Crystal record: Sc2Ni2N3Cl3 (P-6m2)

Sc2Ni2N3Cl3 was modelled from Y2Mn2N3Cl3 (P-6m2; itself made from YMnO3 by substitution) by replacing Y by In, then replacing In by Sc, then replacing Mn by Ni.

The DFT code relaxed the cell in PBE, with the DFT code's soft PAW datasets, plane waves to 420 eV, Gaussian smearing of 0.1 eV. That geometry also served for the hybrid HSEsol. A copy was also relaxed with the machine-learned potential SevenNet-l3i5.

Computing times, on virtual CPUs of a shared Intel Xeon (Granite Rapids) server
Method | k-points | One run
PBE | 11×11×2 | 2 min on 2 CPUs
r2SCAN | 11×11×2 | 4.2 min on 1 CPU
HSEsol | 6×6×1 | 5.2 min on 2 CPUs
SevenNet-l3i5 | n/a | under 1 s on 1 CPU
One run is the wall time to compute the 10-atom cell from scratch, at fixed geometry with those k-points, plus any analysis of its bands, orbitals and charges, which differs between methods.

A machine-learned potential finds that this structure, once disturbed, distorts and gains at least 105 meV per atom. The density of states is a broadened average over interpolated bands, and can be 20% or more from the value at the Fermi level itself. The orbitals' densities at the program's own Fermi level add up to more than the PBE density of states. Two such values in three are over 10% too low, and some by half. Bulk Sc2Ni2N3Cl3 was computed with parallel spins. At its relaxed geometry under PBE, the lower of two antiparallel starts ends within 15 meV per magnetic atom, so the true order is left open.

Property | Method and value
Formation energy (eV/atom) | PBE gives −0.563, SevenNet-l3i5 gives −0.620
Spin moment per atom (μB) | PBE gives 0.24, HSEsol gives 0.35
Volume per atom (Å³) | PBE gives 15.25, SevenNet-l3i5 gives 15.27
Density of states at E_F (states/eV per atom) | PBE gives 0.32

It has no band gap in PBE, and the states at the Fermi level are mainly Ni d and N p.

At 0 K, SevenNet-l3i5 finds it unstable, with imaginary vibration at the zone centre (down to 198i cm⁻¹).

data_Sc2Ni2N3Cl3
_symmetry_space_group_name_H-M 'P-6m2'
_symmetry_Int_Tables_number 187
_cell_length_a 3.548
_cell_length_b 3.548
_cell_length_c 13.985
_cell_angle_alpha 90
_cell_angle_beta 90
_cell_angle_gamma 120
loop_
_atom_site_label
_atom_site_fract_x
_atom_site_fract_y
_atom_site_fract_z
N1 0.3333 0.6667 0.1454
N2 0 0 0.5
Cl1 0.6667 0.3333 0.3231
Cl2 0 0 0
Ni1 0.6667 0.3333 0.5
Ni2 0.3333 0.6667 0
Sc1 0 0 0.1922